Li3InN2 (I41/amd)

Li3InN2 was built from Li3BN2 (I41/amd) by replacing B by In.

PBEsol: plane-wave DFT (VASP), gave the structure
PET-OMat-S+D3(BJ): machine-learned potential, relaxed for itself
SCAN: meta-GGA DFT (GPAW), at the PBEsol geometry

Computing times, on virtual CPUs of a shared server
Method | k-points | One run
PBEsol (VASP) | 4×4×4 | not given
SCAN (GPAW) | 4×4×4 | 15 min on 8 CPUs
PET-OMat-S+D3(BJ) | n/a | under 1 s on 1 CPU
One run is the wall time to compute the 24-atom cell from scratch, at fixed geometry with those k-points, plus any analysis of its bands, orbitals and charges, which differs between methods.

A machine-learned potential finds that this structure, once disturbed, distorts and gains at least 183 meV per atom.

{"space_group": "I41/amd (No. 141, origin choice 1)", "abc_angstrom": [7.362, 7.362, 10.158], "angles": [90, 90, 90], "sites": [["Li", "8e", 0, 0, 0.4002], ["Li", "16g", 0.256, 0.256, 0], ["In", "8e", 0, 0, 0.1486], ["N", "16h", 0.269, 0, 0.0998]]}

Method | Band gap (eV) | Formation energy (eV/atom) | Volume per atom (Å³) | Highest TO phonon at Γ (cm⁻¹)
PBEsol | 0.08 | −0.182 | 11.47 | 915
PET-OMat-S+D3(BJ) | n/a | −0.270 | 11.10 | 948
SCAN | 0.36 | n/a | n/a | n/a

The PBEsol gap is so narrow that the bands may be crossed or inverted. Local-orbital PBE in the program SIESTA disagrees on the volume per atom, giving 12.40 Å³. The hybrid HSE06@PBE in the program GPAW has no result, as it needs a gap in the underlying bands, and they have none.

At 0 K, PBEsol finds it unstable, with imaginary vibration at the zone centre (down to 205i cm⁻¹).